Relaxed structures: HfZrIn

Biaxial strain was applied to HfZrIn in the (110) plane. Positive strain is tensile. Indices refer to the conventional cell of the ordered crystal (P4/nmm). On the tetragonal axes of the simpler crystal in which Zr and In aren't told apart, (110) is of the type {100}. The atoms and the rest of the lattice relaxed, so that the only stress is the imposed one.

HfZrIn (P4/nmm), -1.2% biaxial strain in the (110) plane, relaxed in r2SCAN (our DFT code):
{"group": "Cmme", "cell": {"a": 5.883, "b": 6.0, "c": 7.732}, "sites": [["Hf", "4a", 0.25, 0, 0], ["In", "4g", 0, 0.25, 0.7156], ["Zr", "4g", 0, 0.25, 0.3325]]}

HfZrIn (P4/nmm), -1.2% biaxial strain in the (110) plane, relaxed in PBEsol (our DFT code):
{"group": "Cmme", "cell": {"a": 5.802, "b": 5.914, "c": 7.688}, "sites": [["Hf", "4a", 0.25, 0, 0], ["In", "4g", 0, 0.25, 0.7151], ["Zr", "4g", 0, 0.25, 0.3351]]}

HfZrIn (P4/nmm), -1.2% biaxial strain in the (110) plane, relaxed in BEEF-vdW (VASP):
{"group": "Cmme", "cell": {"a": 5.923, "b": 6.032, "c": 7.759}, "sites": [["Hf", "4a", 0.25, 0, 0], ["In", "4g", 0, 0.25, 0.7124], ["Zr", "4g", 0, 0.25, 0.3288]]}

HfZrIn (P4/nmm), -2.4% biaxial strain in the (110) plane, relaxed in r2SCAN (our DFT code):
{"group": "Cmme", "cell": {"a": 5.812, "b": 6.046, "c": 7.639}, "sites": [["Hf", "4a", 0.25, 0, 0], ["In", "4g", 0, 0.25, 0.7157], ["Zr", "4g", 0, 0.25, 0.333]]}

HfZrIn (P4/nmm), -2.4% biaxial strain in the (110) plane, relaxed in PBEsol (our DFT code):
{"group": "Cmme", "cell": {"a": 5.732, "b": 5.958, "c": 7.595}, "sites": [["Hf", "4a", 0.25, 0, 0], ["In", "4g", 0, 0.25, 0.7152], ["Zr", "4g", 0, 0.25, 0.3351]]}

HfZrIn (P4/nmm), -2.4% biaxial strain in the (110) plane, relaxed in BEEF-vdW (VASP):
{"group": "Cmme", "cell": {"a": 5.851, "b": 6.072, "c": 7.665}, "sites": [["Hf", "4a", 0.25, 0, 0], ["In", "4g", 0, 0.25, 0.7126], ["Zr", "4g", 0, 0.25, 0.3293]]}

HfZrIn (P4/nmm), -3.6% biaxial strain in the (110) plane, relaxed in r2SCAN (our DFT code):
{"group": "Cmme", "cell": {"a": 5.74, "b": 6.089, "c": 7.545}, "sites": [["Hf", "4a", 0.25, 0, 0], ["In", "4g", 0, 0.25, 0.7161], ["Zr", "4g", 0, 0.25, 0.3336]]}

HfZrIn (P4/nmm), -3.6% biaxial strain in the (110) plane, relaxed in PBEsol (our DFT code):
{"group": "Cmme", "cell": {"a": 5.661, "b": 6.003, "c": 7.501}, "sites": [["Hf", "4a", 0.25, 0, 0], ["In", "4g", 0, 0.25, 0.7156], ["Zr", "4g", 0, 0.25, 0.3354]]}

HfZrIn (P4/nmm), -3.6% biaxial strain in the (110) plane, relaxed in BEEF-vdW (VASP):
{"group": "Cmme", "cell": {"a": 5.779, "b": 6.112, "c": 7.571}, "sites": [["Hf", "4a", 0.25, 0, 0], ["In", "4g", 0, 0.25, 0.713], ["Zr", "4g", 0, 0.25, 0.3299]]}

HfZrIn (P4/nmm), -3.6% biaxial strain in the (110) plane, relaxed in HSE06 (our DFT code):
{"group": "Cmme", "cell": {"a": 5.757, "b": 6.1, "c": 7.525}, "sites": [["Hf", "4a", 0.25, 0, 0], ["In", "4g", 0, 0.25, 0.7151], ["Zr", "4g", 0, 0.25, 0.3314]]}

HfZrIn (P4/nmm), -3.6% biaxial strain in the (110) plane, other dimensions held, relaxed in r2SCAN (our DFT code):
{"group": "Cmme", "cell": {"a": 5.74, "b": 5.954, "c": 7.545}, "sites": [["Hf", "4a", 0.25, 0, 0], ["In", "4g", 0, 0.25, 0.7156], ["Zr", "4g", 0, 0.25, 0.3351]]}

HfZrIn (P4/nmm), -3.6% biaxial strain in the (110) plane, other dimensions held, relaxed in PBEsol (our DFT code):
{"group": "Cmme", "cell": {"a": 5.661, "b": 5.873, "c": 7.501}, "sites": [["Hf", "4a", 0.25, 0, 0], ["In", "4g", 0, 0.25, 0.7152], ["Zr", "4g", 0, 0.25, 0.3372]]}

HfZrIn (P4/nmm), -3.6% biaxial strain in the (110) plane, other dimensions held, relaxed in BEEF-vdW (VASP):
{"group": "Cmme", "cell": {"a": 5.779, "b": 5.995, "c": 7.571}, "sites": [["Hf", "4a", 0.25, 0, 0], ["In", "4g", 0, 0.25, 0.7128], ["Zr", "4g", 0, 0.25, 0.3317]]}
